Relaxed structures: YInSe3

One point defect at a time was put into YInSe3: Se vacancy; Y vacancy. The perfect cell has 30 atoms. Its lattice was held, and the atoms relaxed.

YInSe3 (R3c), relaxed in HSE06 (VASP):
{"group": "R3c", "cell": {"a": 7.08, "c": 18.87}, "sites": [["In", "6a", 0, 0, 0.2057], ["Se", "18b", 0.0398, 0.3592, 0.2677], ["Y", "6a", 0, 0, 0.4998]]}

A neutral Se vacancy in YInSe3 (R3c), 30-atom cell, relaxed in HSE06 (VASP):
29
Lattice="-3.5401 6.1316 0 3.5401 6.1316 0 0 0 -18.8697" pbc="T T T"
Y 3.414 6.18 -18.848
Se -1.256 2.343 -17.576
Se 1.985 4.062 -17.599
Se -1.132 6.041 -17.587
In -0.134 8.237 -16.49
Y -0.168 4.175 -15.713
Se 1.158 6.379 -14.545
Se -2.14 8.289 -14.421
Se 0.881 10.114 -14.307
In 0.105 0.183 -13.31
Y 0.029 7.958 -12.599
Se -1.424 5.945 -11.33
Se 2.501 7.646 -11.318
In 0.771 4.06 -10.722
Y -3.352 6.183 -9.194
Se -2.099 3.845 -8.362
Se 1.117 5.973 -8.189
Se -2.228 8.391 -8.124
In 0.15 8.15 -6.967
Y -0.029 4.102 -6.439
Se -1.138 6.303 -5.002
Se 2.135 8.157 -4.964
Se -1.063 10.066 -5.032
In 3.51 6.099 -3.917
Y -0.09 8.187 -3.16
Se 0.912 1.889 -1.878
Se 1.319 6.079 -1.876
Se 1.019 10.47 -1.834
In -0.084 4.109 -0.8

A neutral Se vacancy in YInSe3 (R3c), 30-atom cell, relaxed in PBEsol (GPAW):
29
Lattice="-3.5218 6.0999 0 3.5218 6.0999 0 0 0 -18.7057" pbc="T T T"
Y 3.413 6.164 -18.68
Se -1.211 2.345 -17.406
Se 1.981 4.081 -17.422
Se -1.109 6.029 -17.432
In -0.109 8.227 -16.292
Y -0.161 4.19 -15.54
Se 1.118 6.395 -14.349
Se -2.112 8.288 -14.261
Se 0.876 10.058 -14.173
In 0.098 0.203 -13.19
Y -0.001 7.985 -12.372
Se -1.398 5.867 -11.235
Se 2.525 7.691 -11.197
In 0.813 4.001 -10.622
Y -3.358 6.108 -9.148
Se -2.093 3.763 -8.384
Se 1.08 5.901 -8.185
Se 1.282 2.225 -8.108
In 0.132 8.084 -6.911
Y -0.067 4.052 -6.434
Se -1.131 6.24 -4.987
Se -1.084 9.984 -5.042
Se 2.126 8.101 -4.94
In 3.48 6.031 -3.863
Y -0.099 8.14 -3.16
Se 0.916 1.879 -1.88
Se 1.326 6.06 -1.874
Se 1.004 10.399 -1.816
In -0.071 4.093 -0.752

A neutral Se vacancy in YInSe3 (R3c), 30-atom cell, relaxed in r2SCAN (VASP):
29
Lattice="-3.5454 6.1408 0 3.5454 6.1408 0 0 0 -18.9622" pbc="T T T"
Y 3.443 6.193 -18.957
Se -1.239 2.333 -17.658
Se 2.016 4.087 -17.683
Se -1.127 6.071 -17.655
In -0.113 8.272 -16.535
Y -0.148 4.182 -15.799
Se 1.17 6.368 -14.576
Se -2.139 8.305 -14.48
Se 0.907 10.121 -14.385
In -3.432 6.324 -13.359
Y 0.033 7.979 -12.642
Se -1.42 5.927 -11.392
Se 2.526 7.74 -11.375
In 0.804 4.029 -10.776
Y -3.398 6.173 -9.275
Se -2.16 3.849 -8.386
Se 1.085 5.98 -8.26
Se 1.275 2.242 -8.194
In 0.103 8.148 -6.988
Y -0.047 4.1 -6.499
Se -1.096 10.083 -5.056
Se -1.146 6.302 -5.037
Se 2.141 8.166 -5.008
In 3.503 6.109 -3.923
Y -0.083 8.203 -3.195
Se 0.933 1.904 -1.892
Se 1.318 6.102 -1.88
Se 1.036 10.475 -1.851
In -0.071 4.118 -0.776

A neutral Y vacancy in YInSe3 (R3c), 30-atom cell, spin-polarized, relaxed in HSE06 (VASP):
29
Lattice="-3.5401 6.1316 0 3.5401 6.1316 0 0 0 -18.8697" pbc="T T T"
In 1.19 7.622 -18.168
Se -0.012 2.331 -17.749
Se -0.567 5.952 -17.461
Y -0.012 4.084 -15.333
Se 0.971 10.146 -14.438
Se 1.283 6.301 -14.305
Se -2.193 8.047 -14.341
In -3.483 6.114 -13.125
Y 0.015 8.196 -12.681
Se 2.408 4.191 -11.083
Se -1.456 6.188 -11.122
Se 2.401 8.041 -11.042
In -0.081 4.146 -10.177
Y 3.452 6.104 -9.288
Se -2.225 3.985 -8.002
Se 0.875 5.647 -8.004
Se 0.942 2.049 -7.635
In -0.059 8 -7.41
Y -0.33 3.988 -5.838
Se 1.416 8.06 -5.106
Se 2.299 4.122 -4.832
Se -1.5 6.114 -4.336
In 3.059 6.438 -3.816
Se 0.427 2.926 -2.948
Y -0.383 8.312 -2.884
Se 1.366 6.391 -1.685
Se 0.938 10.627 -1.738
In -0.142 4.314 -0.652
Se -0.444 9.529 -0.152

A neutral Y vacancy in YInSe3 (R3c), 30-atom cell, spin-polarized, relaxed in PBEsol (GPAW):
29
Lattice="-3.5218 6.0999 0 3.5218 6.0999 0 0 0 -18.7057" pbc="T T T"
In 1.151 7.639 -17.95
Se 0.017 2.333 -17.595
Se -0.641 5.969 -17.281
Y -0.039 4.06 -15.205
Se 1.279 6.295 -14.283
Se 0.929 10.087 -14.346
Se -2.207 7.983 -14.247
In 0.013 12.167 -12.973
Y 0.001 8.124 -12.615
Se -1.428 6.139 -11.029
Se 2.36 7.953 -10.963
Se -1.121 10.234 -10.998
In -0.086 4.077 -10.028
Y 3.445 6.048 -9.225
Se -2.172 3.962 -7.925
Se 0.904 5.594 -7.899
Se 0.919 2.041 -7.587
In -0.057 7.947 -7.333
Y -0.291 3.947 -5.745
Se 1.398 8.028 -5.04
Se -1.164 10.175 -4.837
Se -1.436 6.043 -4.233
In 3.048 6.397 -3.773
Se 0.417 2.922 -2.966
Y -0.38 8.291 -2.816
Se -2.57 4.543 -1.807
Se 1.366 6.376 -1.633
In -0.146 4.332 -0.64
Se -0.454 9.541 -0.159

A neutral Y vacancy in YInSe3 (R3c), 30-atom cell, spin-polarized, relaxed in r2SCAN (VASP):
29
Lattice="-3.5454 6.1408 0 3.5454 6.1408 0 0 0 -18.9622" pbc="T T T"
In 1.159 7.646 -18.238
Se -0.023 2.317 -17.839
Se -0.606 5.966 -17.543
Y -0.015 4.08 -15.425
Se 0.975 10.16 -14.518
Se 1.289 6.299 -14.397
Se -2.211 8.053 -14.407
In -3.497 6.11 -13.174
Y 0.018 8.197 -12.765
Se -1.439 6.193 -11.183
Se 2.396 8.05 -11.104
Se -1.125 10.323 -11.144
In -0.075 4.144 -10.208
Y 3.466 6.114 -9.353
Se -2.222 4.003 -8.043
Se 0.899 5.661 -8.042
Se 0.951 2.044 -7.679
In -0.045 8.015 -7.441
Y -0.319 3.99 -5.873
Se 1.427 8.073 -5.132
Se 2.308 4.148 -4.855
Se -1.487 6.116 -4.368
In 3.074 6.455 -3.802
Se 0.422 2.915 -2.942
Y -0.383 8.333 -2.903
Se -2.607 4.522 -1.756
Se 1.351 6.412 -1.68
In -0.144 4.322 -0.645
Se -0.458 9.571 -0.146
